HfTaSiGe (Pmn21)

HfTaSiGe was derived from TiTaSiGe (Pm; itself made from TiSi by substitution) by replacing Ti by Hf.

Method
The geometry is from PBE (VASP, 500 eV cutoff) under symmetry constraints. Values from the machine-learned potential PET-OMat-S follow a separate relaxation.

Computing times, on virtual CPUs of a shared server
Method | k-points | One run
PBE (VASP) | 9×12×5 | 3.2 min on 2 CPUs
r2SCAN (VASP) | 9×12×5 | 5.4 min on 2 CPUs
PET-OMat-S | n/a | under 1 s on 1 CPU
One run is the wall time to compute the 8-atom cell from scratch, at fixed geometry with those k-points, plus any analysis of its bands, orbitals and charges, which differs between methods.

The density of states is a broadened average over interpolated bands, and can be 20% or more from the value at the Fermi level itself.

Structure
data_HfTaSiGe
_symmetry_space_group_name_H-M 'Pmn21'
_symmetry_Int_Tables_number 31
_cell_length_a 3.664
_cell_length_b 7.79
_cell_length_c 4.89
_cell_angle_alpha 90
_cell_angle_beta 90
_cell_angle_gamma 90
loop_
_atom_site_label
_atom_site_fract_x
_atom_site_fract_y
_atom_site_fract_z
Si1 0 0.2567 0.6222
Hf1 0 0.9833 0.0172
Ge1 0 0.7424 0.5589
Ta1 0 0.5189 0.0046

Stability
At 0 K, PET-OMat-S finds no imaginary vibration in a supercell of 32 atoms.

Properties
Property | PBE | PET-OMat-S
Formation energy (eV/atom) | −0.292 | −0.300
Volume per atom (Å³) | 17.45 | 17.66
Bulk modulus (GPa) | n/a | 138
Density of states at E_F (states/eV per atom) | 0.53 | n/a

It has no band gap in PBE, and the states at the Fermi level are mainly Hf d and Ta d.